Relaxed structures: SiGe

In SiGe, one Ge atom in 32 (next to 4 Si) was replaced by As, Sb or Bi. All runs used one cell of 64 atoms, in which the atoms and the lattice relaxed.

As substituting for Ge (next to 4 Si) in SiGe (P-4m2), 1 in 32, relaxed in r2SCAN:
{"group": "I-42m", "cell": {"a": 11.119, "c": 22.088}, "sites": [["As", "2a", 0, 0, 0], ["Ge", "2b", 0, 0, 0.5], ["Ge", "4c", 0, 0.5, 0], ["Ge", "4d", 0, 0.5, 0.25], ["Ge", "4e", 0, 0, 0.2502], ["Ge", "8i", 0.1249, 0.1249, 0.3153], ["Ge", "8i", 0.125, 0.125, 0.8148], ["Ge", "8i", 0.2495, 0.2495, 0.4993], ["Ge", "8i", 0.2496, 0.2496, 0.25], ["Ge", "16j", 0.1252, 0.3745, 0.1846], ["Si", "8i", 0.125, 0.125, 0.5629], ["Si", "8i", 0.1269, 0.1269, 0.0634], ["Si", "16j", 0.0003, 0.2499, 0.6224], ["Si", "16j", 0.0014, 0.25, 0.8776], ["Si", "16j", 0.1242, 0.375, 0.4373]]}

As substituting for Ge (next to 4 Si) in SiGe (P-4m2), 1 in 32, relaxed in PBEsol:
{"group": "I-42m", "cell": {"a": 11.105, "c": 22.088}, "sites": [["As", "2a", 0, 0, 0], ["Ge", "2b", 0, 0, 0.5], ["Ge", "4c", 0, 0.5, 0], ["Ge", "4d", 0, 0.5, 0.25], ["Ge", "4e", 0, 0, 0.2503], ["Ge", "8i", 0.1249, 0.1249, 0.3155], ["Ge", "8i", 0.125, 0.125, 0.8149], ["Ge", "8i", 0.2496, 0.2496, 0.4993], ["Ge", "8i", 0.2496, 0.2496, 0.25], ["Ge", "16j", 0.1251, 0.3744, 0.1845], ["Si", "8i", 0.1251, 0.1251, 0.5629], ["Si", "8i", 0.1269, 0.1269, 0.0635], ["Si", "16j", 0.0002, 0.25, 0.6223], ["Si", "16j", 0.0016, 0.25, 0.8777], ["Si", "16j", 0.1243, 0.3749, 0.4373]]}

Sb substituting for Ge (next to 4 Si) in SiGe (P-4m2), 1 in 32, relaxed in r2SCAN:
{"group": "I-42m", "cell": {"a": 11.148, "c": 22.129}, "sites": [["Ge", "2b", 0, 0, 0.5], ["Ge", "4c", 0, 0.5, 0], ["Ge", "4d", 0, 0.5, 0.25], ["Ge", "4e", 0, 0, 0.2504], ["Ge", "8i", 0.1247, 0.1247, 0.8149], ["Ge", "8i", 0.1251, 0.1251, 0.3153], ["Ge", "8i", 0.2475, 0.2475, 0.4993], ["Ge", "8i", 0.2499, 0.2499, 0.2501], ["Ge", "16j", 0.1238, 0.3742, 0.6852], ["Sb", "2a", 0, 0, 0], ["Si", "8i", 0.124, 0.124, 0.5628], ["Si", "8i", 0.1338, 0.1338, 0.067], ["Si", "16j", 0, 0.2497, 0.3777], ["Si", "16j", 0.0009, 0.2524, 0.8764], ["Si", "16j", 0.1242, 0.3752, 0.4373]]}

Sb substituting for Ge (next to 4 Si) in SiGe (P-4m2), 1 in 32, relaxed in PBEsol:
{"group": "I-42m", "cell": {"a": 11.132, "c": 22.142}, "sites": [["Ge", "2b", 0, 0, 0.5], ["Ge", "4c", 0, 0.5, 0], ["Ge", "4d", 0, 0.5, 0.25], ["Ge", "4e", 0, 0, 0.2505], ["Ge", "8i", 0.1247, 0.1247, 0.8149], ["Ge", "8i", 0.1251, 0.1251, 0.3155], ["Ge", "8i", 0.2475, 0.2475, 0.4992], ["Ge", "8i", 0.2499, 0.2499, 0.2501], ["Ge", "16j", 0.1239, 0.3742, 0.6851], ["Sb", "2a", 0, 0, 0], ["Si", "8i", 0.1241, 0.1241, 0.5628], ["Si", "8i", 0.1339, 0.1339, 0.0671], ["Si", "16j", 0, 0.2497, 0.3778], ["Si", "16j", 0.0012, 0.2524, 0.8765], ["Si", "16j", 0.1242, 0.3752, 0.4373]]}

Bi substituting for Ge (next to 4 Si) in SiGe (P-4m2), 1 in 32, relaxed in r2SCAN:
{"group": "I-42m", "cell": {"a": 11.154, "c": 22.211}, "sites": [["Bi", "2a", 0, 0, 0], ["Ge", "2b", 0, 0, 0.5], ["Ge", "4c", 0, 0.5, 0], ["Ge", "4d", 0, 0.5, 0.25], ["Ge", "4e", 0, 0, 0.2505], ["Ge", "8i", 0.1245, 0.1245, 0.8148], ["Ge", "8i", 0.1253, 0.1253, 0.3154], ["Ge", "8i", 0.2468, 0.2468, 0.4993], ["Ge", "8i", 0.2499, 0.2499, 0.7502], ["Ge", "16j", 0.1231, 0.374, 0.6855], ["Si", "8i", 0.1236, 0.1236, 0.5628], ["Si", "8i", 0.1371, 0.1371, 0.0687], ["Si", "16j", 0.0002, 0.2497, 0.3777], ["Si", "16j", 0.0007, 0.2532, 0.8759], ["Si", "16j", 0.1243, 0.3753, 0.4373]]}

Bi substituting for Ge (next to 4 Si) in SiGe (P-4m2), 1 in 32, relaxed in PBEsol:
{"group": "I-42m", "cell": {"a": 11.141, "c": 22.18}, "sites": [["Bi", "2a", 0, 0, 0], ["Ge", "2b", 0, 0, 0.5], ["Ge", "4c", 0, 0.5, 0], ["Ge", "4d", 0, 0.5, 0.25], ["Ge", "4e", 0, 0, 0.2506], ["Ge", "8i", 0.1245, 0.1245, 0.8149], ["Ge", "8i", 0.1253, 0.1253, 0.3156], ["Ge", "8i", 0.2467, 0.2467, 0.4992], ["Ge", "8i", 0.25, 0.25, 0.7502], ["Ge", "16j", 0.1231, 0.3739, 0.6854], ["Si", "8i", 0.1236, 0.1236, 0.5628], ["Si", "8i", 0.1373, 0.1373, 0.0688], ["Si", "16j", 0.0001, 0.2497, 0.3779], ["Si", "16j", 0.0009, 0.2532, 0.876], ["Si", "16j", 0.1243, 0.3753, 0.4372]]}
